Relaxed structures: MgZr2Sn

In MgZr2Sn, every Zr atom was replaced by Ti, Hf or Ta. Each began in the structure of MgZr2Sn, and the atoms and the lattice relaxed within its symmetry.

MgZr2Sn (P4/mmm), relaxed in optB86b-vdW (VASP):
{"group": "P4/mmm", "cell": {"a": 4.353, "c": 4.526}, "sites": [["Mg", "1a", 0, 0, 0], ["Sn", "1c", 0.5, 0.5, 0], ["Zr", "2e", 0, 0.5, 0.5]]}

MgZr2Sn (P4/mmm), relaxed in rMS-RPBEl (VASP):
{"group": "P4/mmm", "cell": {"a": 4.394, "c": 4.52}, "sites": [["Mg", "1a", 0, 0, 0], ["Sn", "1c", 0.5, 0.5, 0], ["Zr", "2e", 0, 0.5, 0.5]]}

MgZr2Sn (P4/mmm), relaxed in WC (SIESTA):
{"group": "P4/mmm", "cell": {"a": 4.342, "c": 4.523}, "sites": [["Mg", "1a", 0, 0, 0], ["Sn", "1c", 0.5, 0.5, 0], ["Zr", "2e", 0, 0.5, 0.5]]}

MgTi2Sn (P4/mmm), relaxed in optB86b-vdW (VASP):
{"group": "P4/mmm", "cell": {"a": 4.129, "c": 4.339}, "sites": [["Mg", "1a", 0, 0, 0], ["Sn", "1c", 0.5, 0.5, 0], ["Ti", "2e", 0, 0.5, 0.5]]}

MgTi2Sn (P4/mmm), relaxed in rMS-RPBEl (VASP):
{"group": "P4/mmm", "cell": {"a": 4.17, "c": 4.356}, "sites": [["Mg", "1a", 0, 0, 0], ["Sn", "1c", 0.5, 0.5, 0], ["Ti", "2e", 0, 0.5, 0.5]]}

MgTi2Sn (P4/mmm), relaxed in WC (SIESTA):
{"group": "P4/mmm", "cell": {"a": 4.122, "c": 4.337}, "sites": [["Mg", "1a", 0, 0, 0], ["Sn", "1c", 0.5, 0.5, 0], ["Ti", "2e", 0, 0.5, 0.5]]}

MgHf2Sn (P4/mmm), relaxed in optB86b-vdW (VASP):
{"group": "P4/mmm", "cell": {"a": 4.303, "c": 4.531}, "sites": [["Hf", "2e", 0, 0.5, 0.5], ["Mg", "1a", 0, 0, 0], ["Sn", "1c", 0.5, 0.5, 0]]}

MgHf2Sn (P4/mmm), relaxed in rMS-RPBEl (VASP):
{"group": "P4/mmm", "cell": {"a": 4.317, "c": 4.537}, "sites": [["Hf", "2e", 0, 0.5, 0.5], ["Mg", "1a", 0, 0, 0], ["Sn", "1c", 0.5, 0.5, 0]]}

MgHf2Sn (P4/mmm), relaxed in WC (SIESTA):
{"group": "P4/mmm", "cell": {"a": 4.296, "c": 4.513}, "sites": [["Hf", "2e", 0, 0.5, 0.5], ["Mg", "1a", 0, 0, 0], ["Sn", "1c", 0.5, 0.5, 0]]}

MgTa2Sn (P4/mmm), relaxed in PBEsol (our DFT code):
{"group": "P4/mmm", "cell": {"a": 4.05, "c": 4.51}, "sites": [["Mg", "1a", 0, 0, 0], ["Sn", "1c", 0.5, 0.5, 0], ["Ta", "2e", 0, 0.5, 0.5]]}

MgTa2Sn (P4/mmm), relaxed in optB86b-vdW (VASP):
{"group": "P4/mmm", "cell": {"a": 4.073, "c": 4.539}, "sites": [["Mg", "1a", 0, 0, 0], ["Sn", "1c", 0.5, 0.5, 0], ["Ta", "2e", 0, 0.5, 0.5]]}

MgTa2Sn (P4/mmm), relaxed in rMS-RPBEl (VASP):
{"group": "P4/mmm", "cell": {"a": 4.07, "c": 4.538}, "sites": [["Mg", "1a", 0, 0, 0], ["Sn", "1c", 0.5, 0.5, 0], ["Ta", "2e", 0, 0.5, 0.5]]}

MgTa2Sn (P4/mmm), relaxed in WC (SIESTA):
{"group": "P4/mmm", "cell": {"a": 4.061, "c": 4.536}, "sites": [["Mg", "1a", 0, 0, 0], ["Sn", "1c", 0.5, 0.5, 0], ["Ta", "2e", 0, 0.5, 0.5]]}

MgTa2Sn (P4/mmm), held on the lattice of MgZr2Sn, relaxed in r2SCAN (our DFT code):
{"group": "P4/mmm", "cell": {"a": 4.387, "c": 4.519}, "sites": [["Mg", "1a", 0, 0, 0], ["Sn", "1c", 0.5, 0.5, 0], ["Ta", "2e", 0, 0.5, 0.5]]}

MgTa2Sn (P4/mmm), held on the lattice of MgZr2Sn, relaxed in PBEsol (our DFT code):
{"group": "P4/mmm", "cell": {"a": 4.329, "c": 4.495}, "sites": [["Mg", "1a", 0, 0, 0], ["Sn", "1c", 0.5, 0.5, 0], ["Ta", "2e", 0, 0.5, 0.5]]}

MgTa2Sn (P4/mmm), held on the lattice of MgZr2Sn, relaxed in optB86b-vdW (VASP):
{"group": "P4/mmm", "cell": {"a": 4.352, "c": 4.526}, "sites": [["Mg", "1a", 0, 0, 0], ["Sn", "1c", 0.5, 0.5, 0], ["Ta", "2e", 0, 0.5, 0.5]]}

MgTa2Sn (P4/mmm), held on the lattice of MgZr2Sn, relaxed in rMS-RPBEl (VASP):
{"group": "P4/mmm", "cell": {"a": 4.394, "c": 4.52}, "sites": [["Mg", "1a", 0, 0, 0], ["Sn", "1c", 0.5, 0.5, 0], ["Ta", "2e", 0, 0.5, 0.5]]}

MgTa2Sn (P4/mmm), held on the lattice of MgZr2Sn, relaxed in WC (SIESTA):
{"group": "P4/mmm", "cell": {"a": 4.342, "c": 4.523}, "sites": [["Mg", "1a", 0, 0, 0], ["Sn", "1c", 0.5, 0.5, 0], ["Ta", "2e", 0, 0.5, 0.5]]}
